Trigonal BaBiAsO6 from first principles

BaBiAsO6 was built from SrBi2O6 (P-31m) by replacing 50% of the Bi by As in an ordered pattern, then replacing Sr by Ba.

r2SCAN: meta-GGA DFT (our DFT code), gave the structure
HSE06: hybrid DFT (our DFT code), at the r2SCAN geometry
PBEsol: plane-wave DFT (VASP), relaxed for itself
RPA@r2SCAN: random-phase approximation (VASP), at the r2SCAN geometry

Computing times, on virtual CPUs of a shared AMD EPYC server
Method | k-points | One run
r2SCAN (our DFT code) | 6×6×5 | 50 s on 1 CPU
PBEsol (VASP) | 6×6×5 | not given
r2SCAN+D3(BJ) (our DFT code) | 6×6×5 | 21 s on 1 CPU
DD-r2SCANH (our DFT code) | 3×3×3 | 54 s on 1 CPU
HSE06 (our DFT code) | 3×3×3 | 53 s on 1 CPU
RPA@r2SCAN (VASP) | n/a | not given
One run is the wall time to compute the 9-atom cell from scratch, at fixed geometry with those k-points, plus any analysis of its bands, orbitals and charges, which differs between methods. One run of DD-r2SCANH (our DFT code) leaves out the run for its permittivity. Semilocal runs correct the energies, forces and stresses of HSE06 (our DFT code) for a coarse k-mesh, and a single run's time leaves them out. The RPA's time for a cell covers about twenty starts of its program, on the primitive cell and several k-meshes, which count as one run.

Spin-orbit coupling is left out of the properties listed below, though the crystal holds Bi. The RPA's numerical error is about 5 meV per atom in a crystal with a clear gap and 15 in one without, or at times three times that, so it doesn't resolve smaller differences. The HSE06 k-mesh is coarse, which can put its gap about 0.05 eV off.

Trigonal, P312 (No. 149), with a = 5.277 Å, c = 5.785 Å
O 6l (0.0355, 0.4004, 0.310)
Ba 1a (0, 0, 0)
As 1d (1/3, 2/3, 1/2)
Bi 1f (2/3, 1/3, 1/2)

Ba has 6 O at 2.71 Å; Bi has 6 O at 2.11 Å; As has 6 O at 1.86 Å.

Property | r2SCAN | HSE06 | PBEsol | RPA@r2SCAN
Band gap (eV) | 2.21 | 3.19 | 1.70 | n/a
Formation energy (eV/atom) | −1.681 | n/a | −1.655 | −1.732
Volume per atom (Å³) | 15.50 | n/a | 15.44 | n/a
Mean static permittivity | 11.6 | n/a | 12.5 | n/a
Bulk modulus (GPa) | n/a | n/a | 91 | n/a
Harmonic-mean electron mass (m_e) | 0.502 | 0.497 | 0.470 | n/a

In r2SCAN the gap is indirect; the valence edge is mainly O p; the conduction edge is mainly O p and Bi s. The hybrid DD-r2SCANH in our DFT code disagrees on the band gap, giving 4.28 eV. The cohesive energies that follow leave out zero-point motion and spin-orbit coupling. Auxiliary-field quantum Monte Carlo (AFQMC, in our DFT code with VASP) gives a cohesive energy of 4.36 ± 0.08 eV/atom at the r2SCAN geometry, while PBEsol gives 4.80, r2SCAN gives 4.35, Hartree-Fock gives 1.90 and the RPA on Hartree-Fock's orbitals gives 3.78.

At 0 K, r2SCAN finds no imaginary vibration at the zone centre.